Computed properties of PbHg2ZnTe4 (P1)

This crystal was built from CdHg2ZnTe4 (Pmm2; itself made from MgCdTe2 by substitution) by replacing Cd by Pb, then rearranging the Pb and Hg atoms into a pattern of space group P1.

We optimised the atoms and lattice with plane-wave PBEsol in VASP. For comparison we relaxed it with the machine-learned potential MACE-MPA-0.

Computing times, on virtual CPUs of a shared server
Method | k-points | One run
PBEsol (VASP) | 4×4×3 | 2.9 min on 16 CPUs
MACE-MPA-0 | n/a | under 1 s on 1 CPU
One run is the wall time to compute the 16-atom cell from scratch, at fixed geometry with those k-points, plus any analysis of its bands, orbitals and charges, which differs between methods.

An atom moved by 1.1 Å as the cell relaxed, so its bonds may not be those that it was built with. The cell's proportions changed by 33% as it relaxed. Spin-orbit coupling is left out of the properties listed below, though the crystal holds Hg, Pb and Te.

Property | Method and value
Band gap (eV) | PBEsol gives 0.48
Formation energy (eV/atom) | PBEsol gives −0.184, MACE-MPA-0 gives −0.248
Volume per atom (Å³) | PBEsol gives 32.14, MACE-MPA-0 gives 34.96

In PBEsol the gap is indirect; the valence edge is mainly Te p.

At 0 K, MACE-MPA-0 finds a vibration that is very soft or unstable.

Triclinic, P1 (No. 1), with a = 7.815 Å, b = 8.393 Å, c = 8.842 Å, α = 100.6°, β = 90.8°, γ = 114.9°
Zn (0.016, 0.992, 0.525), (0.462, 0.457, 0.466)
Pb (0.107, 0.084, 0.104), (0.579, 0.066, 0.354)
Hg (0.477, 0.541, 0.961), (0.957, 0.461, 0.200), (0.521, 0.982, 0.773), (0.969, 0.537, 0.709)
Te (2/3, 0.913, 0.036), (0.080, 0.366, 0.918), (0.154, 0.839, 0.306), (0.564, 0.371, 0.192), (0.647, 0.813, 0.528), (0.084, 0.322, 0.460), (0.139, 0.908, 0.772), (0.577, 0.347, 0.696)